Relaxed structures: Ba2Ag

In Ba2Ag, every Ag atom was replaced by Cu, Au or Hg. Each began in the structure of Ba2Ag, and the atoms and the lattice relaxed within its symmetry.

Ba2Ag (I4/mmm), relaxed in HSE06 (our DFT code):
{"group": "I4/mmm", "cell": {"a": 4.214, "c": 15.247}, "sites": [["Ag", "2a", 0, 0, 0], ["Ba", "4e", 0, 0, 0.3712]]}

Ba2Ag (I4/mmm), relaxed in HISS (our DFT code):
{"group": "I4/mmm", "cell": {"a": 4.229, "c": 15.306}, "sites": [["Ag", "2a", 0, 0, 0], ["Ba", "4e", 0, 0, 0.3711]]}

Ba2Ag (I4/mmm), relaxed in rev-vdW-DF2 (CP2K):
{"group": "I4/mmm", "cell": {"a": 4.152, "c": 14.91}, "sites": [["Ag", "2a", 0, 0, 0], ["Ba", "4e", 0, 0, 0.3692]]}

Ba2Cu (I4/mmm), relaxed in r2SCAN (our DFT code):
{"group": "I4/mmm", "cell": {"a": 3.999, "c": 15.11}, "sites": [["Ba", "4e", 0, 0, 0.3773], ["Cu", "2a", 0, 0, 0]]}

Ba2Cu (I4/mmm), relaxed in PBEsol (our DFT code):
{"group": "I4/mmm", "cell": {"a": 3.902, "c": 14.534}, "sites": [["Ba", "4e", 0, 0, 0.3757], ["Cu", "2a", 0, 0, 0]]}

Ba2Cu (I4/mmm), relaxed in HSE06 (our DFT code):
{"group": "I4/mmm", "cell": {"a": 4.081, "c": 15.044}, "sites": [["Ba", "4e", 0, 0, 0.3742], ["Cu", "2a", 0, 0, 0]]}

Ba2Cu (I4/mmm), relaxed in HISS (our DFT code):
{"group": "I4/mmm", "cell": {"a": 4.103, "c": 15.084}, "sites": [["Ba", "4e", 0, 0, 0.3739], ["Cu", "2a", 0, 0, 0]]}

Ba2Cu (I4/mmm), relaxed in rev-vdW-DF2 (CP2K):
{"group": "I4/mmm", "cell": {"a": 4.02, "c": 14.734}, "sites": [["Ba", "4e", 0, 0, 0.3731], ["Cu", "2a", 0, 0, 0]]}

Ba2Au (I4/mmm), relaxed in HISS (our DFT code):
{"group": "I4/mmm", "cell": {"a": 4.116, "c": 15.225}, "sites": [["Au", "2a", 0, 0, 0], ["Ba", "4e", 0, 0, 0.3761]]}

Ba2Au (I4/mmm), relaxed in rev-vdW-DF2 (CP2K):
{"group": "I4/mmm", "cell": {"a": 4.072, "c": 14.857}, "sites": [["Au", "2a", 0, 0, 0], ["Ba", "4e", 0, 0, 0.3734]]}

Ba2Hg (I4/mmm), relaxed in HISS (our DFT code):
{"group": "I4/mmm", "cell": {"a": 4.26, "c": 15.449}, "sites": [["Ba", "4e", 0, 0, 0.3724], ["Hg", "2a", 0, 0, 0]]}

Ba2Cu (I4/mmm), held on the lattice of Ba2Ag, relaxed in r2SCAN (our DFT code):
{"group": "I4/mmm", "cell": {"a": 4.14, "c": 15.31}, "sites": [["Ba", "4e", 0, 0, 0.3781], ["Cu", "2a", 0, 0, 0]]}

Ba2Cu (I4/mmm), held on the lattice of Ba2Ag, relaxed in PBEsol (our DFT code):
{"group": "I4/mmm", "cell": {"a": 4.047, "c": 14.713}, "sites": [["Ba", "4e", 0, 0, 0.3766], ["Cu", "2a", 0, 0, 0]]}

Ba2Cu (I4/mmm), held on the lattice of Ba2Ag, relaxed in HSE06 (our DFT code):
{"group": "I4/mmm", "cell": {"a": 4.214, "c": 15.243}, "sites": [["Ba", "4e", 0, 0, 0.3747], ["Cu", "2a", 0, 0, 0]]}

Ba2Cu (I4/mmm), held on the lattice of Ba2Ag, relaxed in HISS (our DFT code):
{"group": "I4/mmm", "cell": {"a": 4.229, "c": 15.305}, "sites": [["Ba", "4e", 0, 0, 0.3744], ["Cu", "2a", 0, 0, 0]]}

Ba2Cu (I4/mmm), held on the lattice of Ba2Ag, relaxed in rev-vdW-DF2 (CP2K):
{"group": "I4/mmm", "cell": {"a": 4.152, "c": 14.911}, "sites": [["Ba", "4e", 0, 0, 0.3737], ["Cu", "2a", 0, 0, 0]]}
